Ba4AlInSn2Bi2 (Pm)

This crystal was built from Ba2GaSnAs (P21/m) by replacing Ga by Al, then replacing 50% of the Al by In in an ordered pattern, then replacing As by Bi.

Structure relaxed by PBEsol in the program VASP. Relaxed separately: the machine-learned potential PET-OMAD-S.

Computing times, on virtual CPUs of a shared Intel Xeon server
Method | k-points | One run
PBEsol (VASP) | 5×7×4 | not given
r2SCAN (GPAW) | 5×7×4 | 7.6 min on 8 CPUs
PET-OMAD-S | n/a | under 1 s on 1 CPU
One run is the wall time to compute the 10-atom cell from scratch, at fixed geometry with those k-points, plus any analysis of its bands, orbitals and charges, which differs between methods.

An atom moved by 0.9 Å as the cell relaxed, so its bonds may not be those that it was built with. The cell's proportions changed by 42% as it relaxed. The density of states is a broadened average over interpolated bands, and can be 20% or more from the value at the Fermi level itself.

data_Ba4AlInSn2Bi2
_symmetry_space_group_name_H-M 'Pm'
_symmetry_Int_Tables_number 6
_cell_length_a 8.388
_cell_length_b 4.94
_cell_length_c 8.827
_cell_angle_alpha 90
_cell_angle_beta 93.42
_cell_angle_gamma 90
loop_
_atom_site_label
_atom_site_fract_x
_atom_site_fract_y
_atom_site_fract_z
In1 0.6633 0 0.5871
Al1 0.3433 0.5 0.4099
Bi1 0.7772 0 0.9076
Bi2 0.2241 0.5 0.1045
Sn1 0.2925 0 0.5679
Sn2 0.704 0.5 0.417
Ba1 0.5064 0 0.1984
Ba2 0.4884 0.5 0.8013
Ba3 0.9931 0 0.2611
Ba4 0.0077 0.5 0.7453

At 0 K, PET-OMAD-S finds no imaginary vibration in a supercell of 80 atoms.

Property | Method and value
Formation energy (eV/atom) | PBEsol gives −0.670, PET-OMAD-S gives −0.662
Volume per atom (Å³) | PBEsol gives 36.51, PET-OMAD-S gives 36.75
Bulk modulus (GPa) | PET-OMAD-S gives 25
Density of states at E_F (states/eV per atom) | PBEsol gives 0.15

It has no band gap in PBEsol, and the states at the Fermi level are mainly Sn p and Bi p.